Crystal record: Se7O6F30 (R-3)

This crystal was modelled from Te7O6F30 (R-3) by replacing Te by Se.

r2SCAN+rVV10: meta-GGA DFT (our DFT code), gave the structure
HSE06: hybrid DFT (our DFT code), at the r2SCAN+rVV10 geometry
rVV10: plane-wave DFT (our DFT code), relaxed for itself

Computing times, on virtual CPUs of a shared AMD EPYC server
Method | k-points | One run
r2SCAN+rVV10 (our DFT code) | 3×3×3 | 57 s on 2 CPUs
r2SCAN+rVV10 (VASP) | 3×3×3 | not given
rVV10 (our DFT code) | 3×3×3 | 50 s on 2 CPUs
MVS (VASP) | 3×3×3 | not given
r2SCAN (our DFT code) | 3×3×3 | 38 s on 2 CPUs
HSE06 (our DFT code) | 2×2×2 | 85 s on 2 CPUs
DD-r2SCANH (VASP) | 2×2×2 | not given
One run is the wall time to compute the 43-atom cell from scratch, at fixed geometry with those k-points, plus any analysis of its bands, orbitals and charges, which differs between methods. One run of DD-r2SCANH (VASP) leaves out the run for its permittivity.

data_Se7O6F30
_symmetry_space_group_name_H-M 'R-3'
_symmetry_Int_Tables_number 148
_cell_length_a 8.344
_cell_length_b 8.344
_cell_length_c 25.966
_cell_angle_alpha 90
_cell_angle_beta 90
_cell_angle_gamma 120
loop_
_atom_site_label
_atom_site_fract_x
_atom_site_fract_y
_atom_site_fract_z
O1 0.2091 0.1109 0.0388
F1 0.0736 0.2388 0.2927
F2 0.2578 0.1294 0.22
F3 0.0762 0.5785 0.12
F4 0.2214 0.4244 0.0472
F5 0.1291 0.2191 0.1214
Se1 0.354 0.0219 0.2533
Se2 0 0 0

Property | r2SCAN+rVV10 | HSE06 | rVV10
Band gap (eV) | 2.67 | 3.98 | 1.52
Formation energy (eV/atom) | −1.510 | n/a | −1.348
Volume per atom (Å³) | 12.14 | n/a | 12.78
Bulk modulus (GPa) | n/a | n/a | 14
Harmonic-mean electron mass (m_e) | 1.747 | n/a | 1.657
Shear modulus (GPa) | n/a | n/a | 8

In r2SCAN+rVV10 the gap is direct; the valence edge is mainly O p; the conduction edge is mainly O p, Se s and F p. The hybrid DD-r2SCANH in the program VASP disagrees on the band gap, giving 6.69 eV.

At 0 K, rVV10 finds no imaginary vibration at the zone centre.